Crystal record: Lu2CoCuO6 (R-3)

Lu2CoCuO6 was modelled from La2CoCuO6 (R-3) by replacing La by Lu.

Method
r2SCAN: meta-GGA DFT (VASP), gave the structure
HSE06: hybrid DFT (VASP), at the r2SCAN geometry
PBEsol: plane-wave DFT (VASP), relaxed for itself
PET-OMat-S: machine-learned potential, relaxed for itself

Computing times, on virtual CPUs of a shared Intel Xeon server
Method | k-points | One run
r2SCAN (VASP) | 7×7×7 | 6.2 min on 16 CPUs
PBEsol (VASP) | 7×7×7 | 2 min on 16 CPUs
v2-sregTM (VASP) | 7×7×7 | 5.9 min on 12 CPUs
HSE06 (VASP) | 6×6×6 | 2.2 h on 16 CPUs
PET-OMat-S | n/a | under 1 s on 1 CPU
One run is the wall time to compute the 10-atom cell from scratch, at fixed geometry with those k-points, plus any analysis of its bands, orbitals and charges, which differs between methods. HSE06 (VASP) takes its exact exchange from every second k-point along each axis.

The spins were started parallel, and another order may lie lower.

Structure
Trigonal, R-3 (No. 148, hexagonal axes), with a = 5.376 Å, c = 12.400 Å
O 18f (0.0158, 0.4121, 0.2519)
Co 3b (0, 0, 1/2)
Cu 3a (0, 0, 0)
Lu 6c (0, 0, 0.2604)

Lu has 3 O at 2.18 Å; Co has 6 O at 1.89 Å; Cu has 6 O at 1.98 Å.

Properties
Band gap (eV): r2SCAN gives 0.51, HSE06 gives 1.91, PBEsol gives 0.09
Formation energy (eV/atom): r2SCAN gives −2.381, PBEsol gives −2.175
Spin moment per atom (μB): r2SCAN gives 0.20, HSE06 gives 0.20, PBEsol gives 0.20
Volume per atom (Å³): r2SCAN gives 10.35, PBEsol gives 10.27, PET-OMat-S gives 10.69
Bulk modulus (GPa): PET-OMat-S gives 120
Harmonic-mean hole mass (m_e): r2SCAN gives 1.88

In r2SCAN the valence edge is mainly Co d and O p; the conduction edge is mainly Cu d and O p. r2SCAN in the program GPAW has no result, as it didn't converge within the allowed steps. PBEsol+DMFT in the program w2dynamics has no result, as its self-consistent loop didn't settle.

Stability
At 0 K, PET-OMat-S finds no imaginary vibration in a supercell of 80 atoms.